Tetragonal MnFeCoPd from first principles

MnFeCoPd was built from MnFeCoNi (Pmm2; itself made from NiFe by substitution) by replacing Ni by Pd.

We optimised the atoms and lattice with plane-wave PBEsol in GPAW, keeping the symmetry. We then ran SCAN (VASP) on the result.

Computing times, on virtual CPUs of a shared server
Method | k-points | One run
PBEsol (GPAW) | 9×9×8 | 4 min on 8 CPUs
SCAN (VASP) | 9×9×8 | not given
One run is the wall time to compute the 8-atom cell from scratch, at fixed geometry with those k-points, plus any analysis of its bands, orbitals and charges, which differs between methods.

The cell's proportions changed by 87% as it relaxed. The density of states is a broadened average over interpolated bands, and can be 20% or more from the value at the Fermi level itself. The formation energy's elemental references include antiferromagnetic fcc Mn. Bulk MnFeCoPd was computed with one antiparallel order, which can lower its symmetry. At its relaxed geometry under PBEsol, the parallel order ends about 100 meV per magnetic atom higher, and no other order was tried.

The crystal is tetragonal (P4mm). Its 8-atom cell in extended XYZ format, in Å:
8
Lattice="-2.6252 0 2.6252 -2.6252 0 -2.6252 0 -7.0268 0" pbc="T T T"
Mn 0 -3.38 0
Mn -2.625 -3.38 0
Fe 0 -0.166 0
Fe -2.625 -0.166 0
Co -1.313 -1.695 1.313
Co -1.313 -1.695 -1.313
Pd -1.313 -5.299 1.313
Pd -1.313 -5.299 -1.313

Method | Formation energy (eV/atom) | Spin moment per atom (μB) | Volume per atom (Å³) | Density of states within 0.4 eV of E_F (states/eV per atom)
PBEsol | 0.026 | 0.00 | 12.11 | 1.09
SCAN | n/a | 0.10 | n/a | 0.69

It has no band gap in PBEsol. The machine-learned potential PET-OMat-S has no result, as it relaxes the crystal to another structure.

In PBEsol it is unstable against its elements.